Relaxed structures: Sc2CoSnO6

In Sc2CoSnO6, one O atom in 24 (site 1 of 2) was replaced by N, P or S. All runs used one cell of 40 atoms, in which the atoms and the lattice relaxed.

Sc2CoSnO6 (R3), spin-polarized, relaxed in HSE06:
{"group": "R3", "cell": {"a": 5.295, "c": 14.246}, "sites": [["Co", "3a", 0, 0, 0.0009], ["O", "9b", 0.0027, 0.7058, 0.3934], ["O", "9b", 0.031, 0.3569, 0.5576], ["Sc", "3a", 0, 0, 0.2869], ["Sc", "3a", 0, 0, 0.7868], ["Sn", "3a", 0, 0, 0.4942]]}

Sc2CoSnO6 (R3), spin-polarized, relaxed in r2SCANh:
{"group": "R3", "cell": {"a": 5.289, "c": 14.207}, "sites": [["Co", "3a", 0, 0, 0.0004], ["O", "9b", 0.0011, 0.7046, 0.3934], ["O", "9b", 0.0321, 0.3572, 0.558], ["Sc", "3a", 0, 0, 0.2866], ["Sc", "3a", 0, 0, 0.7863], ["Sn", "3a", 0, 0, 0.4943]]}

N substituting for O (site 1 of 2) in Sc2CoSnO6 (R3), 1 in 24, spin-polarized, relaxed in r2SCAN:
40
Lattice="5.2604 3.0544 -4.7197 5.3179 -3.0768 4.7693 -0.0094 -6.1279 -4.7424" pbc="T T T"
O 4.442 -4.751 -6.273
O 7.103 -2.975 -6.267
O 4.214 -1.508 -6.254
Sc 5.258 -3.075 -5.37
Co 2.631 -1.525 -4.725
Co 5.256 3.048 -4.714
O 3.424 -6.299 -3.876
O 8.705 -6.309 -3.854
O 0.75 -4.435 -3.871
O 3.714 -3.051 -3.87
O 6.154 -1.719 -3.882
O 3.431 0.168 -3.882
O 6.347 1.523 -3.86
O 6.053 -4.448 -3.85
O 8.974 -3.072 -3.828
Sc 2.626 -4.593 -3.056
Sc 7.911 -4.621 -3.002
Sc 5.298 -0.035 -3.043
Sn 5.275 -3.092 -2.398
O 4.457 -7.822 -1.524
O 7.175 -6.041 -1.508
O 1.779 -3.2 -1.535
O 7.101 -3.234 -1.499
O 4.518 -1.403 -1.536
O 9.795 -1.427 -1.491
O 1.601 0.034 -1.532
O 6.885 0.023 -1.504
N 4.16 -4.536 -1.396
Sc 2.638 -1.534 -0.656
Sc 5.319 -6.166 -0.625
Sc 7.92 -1.545 -0.635
Co 2.789 -4.615 -0.153
Co 5.293 -0.011 0.015
O 6.104 -4.788 0.905
O 3.427 -2.909 0.882
O 6.376 -1.552 0.887
Sc 5.3 -3.082 1.719
Sn 5.292 -6.136 2.332
Sn 7.964 -1.557 2.323
Sn 2.658 -1.535 2.306

N substituting for O (site 1 of 2) in Sc2CoSnO6 (R3), 1 in 24, spin-polarized, relaxed in PBEsol:
40
Lattice="5.2408 3.043 -4.6992 5.2956 -3.0608 4.7486 -0.0119 -6.1021 -4.7229" pbc="T T T"
O 4.439 -4.738 -6.238
O 7.068 -2.948 -6.234
O 4.179 -1.513 -6.213
Sc 5.238 -3.06 -5.334
O 3.427 -6.263 -3.878
O 6.025 -4.454 -3.859
O 0.748 -4.444 -3.862
O 3.669 -3.014 -3.872
O 6.109 -1.723 -3.85
O 3.402 0.145 -3.867
O 6.307 1.533 -3.852
O 8.697 -6.282 -3.846
O 8.946 -3.058 -3.812
Sc 2.632 -4.571 -3.028
Sc 7.878 -4.596 -3.008
Sc 5.275 -0.036 -3.038
Sn 5.246 -3.082 -2.359
O 4.455 -7.801 -1.502
O 7.143 -5.987 -1.496
O 1.777 -3.186 -1.523
O 7.102 -3.228 -1.485
O 4.502 -1.363 -1.502
O 9.758 -1.4 -1.48
O 1.574 0.023 -1.516
O 6.844 0.012 -1.491
N 4.146 -4.542 -1.418
Sc 5.277 -6.119 -0.63
Sc 2.625 -1.536 -0.645
Sc 7.892 -1.537 -0.625
Co 2.758 -4.58 -0.136
Co 7.915 -4.583 0.014
Co 5.266 -0.006 -0.008
O 6.105 -4.756 0.883
O 3.414 -2.887 0.875
O 6.338 -1.521 0.879
Sc 5.277 -3.066 1.698
Sn 5.268 -6.115 2.325
Sn 2.65 -1.523 2.311
Sn 7.93 -1.545 2.334
Co 5.3 -3.055 4.732

N substituting for O (site 1 of 2) in Sc2CoSnO6 (R3), 1 in 24, spin-polarized, relaxed in HSE06:
40
Lattice="5.2588 3.0536 -4.7189 5.3138 -3.0732 4.7673 -0.0105 -6.1213 -4.7396" pbc="T T T"
O 4.437 -4.736 -6.276
O 7.1 -2.97 -6.262
O 4.219 -1.502 -6.262
Sc 5.256 -3.067 -5.361
Co 2.629 -1.521 -4.716
Co 5.253 3.045 -4.704
O 3.407 -6.298 -3.876
O 8.687 -6.296 -3.851
O 0.752 -4.418 -3.866
O 3.72 -3.055 -3.868
O 6.146 -1.714 -3.889
O 3.438 0.181 -3.879
O 6.353 1.514 -3.859
O 6.049 -4.431 -3.84
O 8.969 -3.062 -3.831
Sc 2.628 -4.589 -3.048
Sc 7.904 -4.607 -2.99
Sc 5.298 -0.035 -3.032
Sn 5.262 -3.094 -2.386
O 4.45 -7.811 -1.533
O 7.16 -6.037 -1.516
O 1.779 -3.201 -1.529
O 7.092 -3.219 -1.507
O 4.51 -1.403 -1.548
O 9.789 -1.429 -1.496
O 1.61 0.036 -1.541
O 6.89 0.027 -1.512
N 4.152 -4.542 -1.404
Sc 2.637 -1.527 -0.655
Sc 5.312 -6.159 -0.624
Sc 7.917 -1.541 -0.632
Co 2.787 -4.604 -0.143
Co 5.292 -0.01 0.024
O 6.087 -4.785 0.91
O 3.427 -2.912 0.871
O 6.377 -1.562 0.886
Sc 5.298 -3.079 1.728
Sn 5.291 -6.129 2.33
Sn 2.656 -1.533 2.303
Sn 7.961 -1.55 2.317

P substituting for O (site 1 of 2) in Sc2CoSnO6 (R3), 1 in 24, spin-polarized, relaxed in r2SCAN:
40
Lattice="5.2935 3.1228 -4.7996 5.4281 -3.2321 4.8795 0.0269 -6.091 -4.6709" pbc="T T T"
O 4.468 -4.636 -6.289
O 7.203 -2.914 -6.192
O 4.247 -1.446 -6.232
Sc 5.299 -3.028 -5.38
Co 5.254 2.997 -4.79
Co 2.696 -1.494 -4.716
Co 7.964 -1.491 -4.727
Co 5.399 -6.139 -4.608
O 3.461 0.235 -3.955
O 3.768 -3.029 -3.875
O 6.148 -1.62 -3.871
O 6.431 1.564 -3.908
O 8.845 -6.366 -3.751
O 3.509 -6.309 -3.778
O 6.172 -4.415 -3.838
O 9.196 -3.225 -3.754
O 0.769 -4.583 -3.717
Sc 2.676 -4.56 -3.052
Sc 5.31 0.103 -3.027
Sc 8.014 -4.646 -2.916
Sn 5.441 -2.904 -2.417
Sn 2.757 -7.656 -2.299
Sn 10.695 -3.184 -2.262
O 7.3 -3.162 -1.56
O 1.616 0.077 -1.553
O 1.817 -3.211 -1.48
O 9.937 -1.488 -1.455
O 4.561 -1.263 -1.514
O 6.979 0.045 -1.522
O 4.563 -7.996 -1.433
O 7.334 -6.143 -1.384
P 4.417 -4.656 -1.193
Sc 2.664 -1.504 -0.653
Sc 8.021 -1.527 -0.626
Sc 5.626 -6.617 -0.376
O 3.467 -2.969 0.923
O 6.45 -1.68 0.909
O 6.316 -5.018 1.107
Sc 5.378 -3.262 1.731
Sn 8.061 -1.683 2.33

P substituting for O (site 1 of 2) in Sc2CoSnO6 (R3), 1 in 24, spin-polarized, relaxed in PBEsol:
40
Lattice="5.2319 3.0831 -4.7668 5.4436 -3.2871 4.8702 0.0702 -6.065 -4.6243" pbc="T T T"
O 4.469 -4.655 -6.22
O 4.222 -1.492 -6.159
O 7.194 -2.88 -6.09
Sc 5.27 -3.051 -5.307
Co 2.698 -1.523 -4.682
Co 5.432 -6.161 -4.571
O 3.427 0.187 -3.949
O 6.356 1.568 -3.851
O 6.167 -4.462 -3.816
O 3.761 -3.043 -3.814
O 6.113 -1.632 -3.833
O 8.887 -6.432 -3.712
O 3.586 -6.285 -3.683
O 0.871 -4.608 -3.687
O 9.254 -3.408 -3.714
Sc 2.722 -4.565 -2.952
Sc 5.267 0.073 -3.006
Sc 7.998 -4.724 -2.884
Sn 5.432 -2.944 -2.364
Sn 2.804 -7.633 -2.216
Sn 10.678 -3.281 -2.213
O 7.314 -3.228 -1.551
O 1.849 -3.183 -1.463
O 9.89 -1.569 -1.455
O 4.546 -1.274 -1.466
O 1.573 0.046 -1.53
O 6.916 -0.009 -1.469
O 4.627 -8.058 -1.409
O 7.361 -6.176 -1.355
P 4.473 -4.648 -0.973
Sc 7.984 -1.584 -0.616
Sc 2.656 -1.49 -0.599
Sc 5.678 -6.715 -0.34
Co 2.618 -4.527 -0.033
Co 10.65 -0.311 0.051
O 3.403 -2.964 0.939
O 6.421 -1.749 0.9
O 6.382 -5.07 1.1
Sc 5.326 -3.338 1.661
Sn 8.036 -1.775 2.329

S substituting for O (site 1 of 2) in Sc2CoSnO6 (R3), 1 in 24, spin-polarized, relaxed in r2SCAN:
40
Lattice="5.3117 3.1147 -4.821 5.3955 -3.1792 4.8728 0.0139 -6.1044 -4.7253" pbc="T T T"
O 4.475 -4.673 -6.343
O 7.179 -2.932 -6.34
O 4.256 -1.452 -6.297
Sc 5.322 -3.037 -5.469
Co 5.273 3.01 -4.822
Co 5.369 -6.117 -4.693
Co 2.697 -1.511 -4.737
Co 7.998 -1.549 -4.585
O 3.459 0.22 -3.97
O 6.426 1.55 -3.958
O 3.48 -6.292 -3.862
O 6.197 -4.383 -3.928
O 3.777 -3.054 -3.911
O 6.12 -1.612 -3.944
O 8.816 -6.346 -3.811
O 0.758 -4.548 -3.796
O 9.153 -3.17 -3.793
Sc 2.638 -4.58 -3.076
Sc 5.319 0.099 -3.059
Sc 8.012 -4.638 -2.96
Sn 5.439 -2.92 -2.524
Sn 10.673 -3.119 -2.325
O 7.246 -3.147 -1.59
O 4.565 -1.325 -1.561
O 6.969 0.043 -1.555
O 1.62 0.053 -1.57
O 1.795 -3.191 -1.544
O 9.898 -1.439 -1.495
O 4.537 -7.929 -1.449
O 7.315 -6.114 -1.426
S 4.382 -4.595 -1.294
Sc 2.675 -1.537 -0.66
Sc 7.996 -1.516 -0.631
Sc 5.573 -6.503 -0.43
O 6.435 -1.622 0.906
O 6.246 -4.937 1.037
O 3.479 -2.901 0.954
Sc 5.371 -3.187 1.753
Sn 8.041 -1.645 2.33
Sn 2.716 -1.555 2.355

S substituting for O (site 1 of 2) in Sc2CoSnO6 (R3), 1 in 24, spin-polarized, relaxed in PBEsol:
40
Lattice="5.2826 3.0954 -4.7961 5.3723 -3.1656 4.8507 0.0159 -6.0791 -4.7067" pbc="T T T"
O 4.467 -4.665 -6.304
O 7.146 -2.903 -6.289
O 4.216 -1.464 -6.258
Sc 5.293 -3.029 -5.429
Co 5.349 -6.091 -4.705
Co 2.68 -1.515 -4.741
Co 7.958 -1.539 -4.593
O 3.434 0.197 -3.96
O 6.161 -4.391 -3.918
O 3.746 -3.031 -3.893
O 6.101 -1.607 -3.928
O 6.38 1.561 -3.944
O 3.486 -6.258 -3.849
O 8.795 -6.319 -3.803
O 0.751 -4.553 -3.768
O 9.107 -3.15 -3.788
Sc 2.632 -4.56 -3.071
Sc 5.291 0.097 -3.059
Sc 7.973 -4.622 -2.962
Sn 5.414 -2.911 -2.489
Sn 10.624 -3.114 -2.295
O 7.232 -3.158 -1.569
O 1.593 0.039 -1.554
O 1.811 -3.187 -1.522
O 9.844 -1.424 -1.485
O 4.542 -1.299 -1.535
O 6.922 0.028 -1.545
O 4.535 -7.907 -1.44
O 7.28 -6.071 -1.42
S 4.349 -4.597 -1.267
Sc 2.66 -1.527 -0.645
Sc 7.95 -1.512 -0.619
Sc 5.563 -6.493 -0.417
Co 10.614 -0.163 0.02
O 3.454 -2.896 0.942
O 6.393 -1.606 0.9
O 6.233 -4.915 1.02
Sc 5.343 -3.179 1.726
Sn 8.003 -1.644 2.331
Sn 2.705 -1.541 2.359
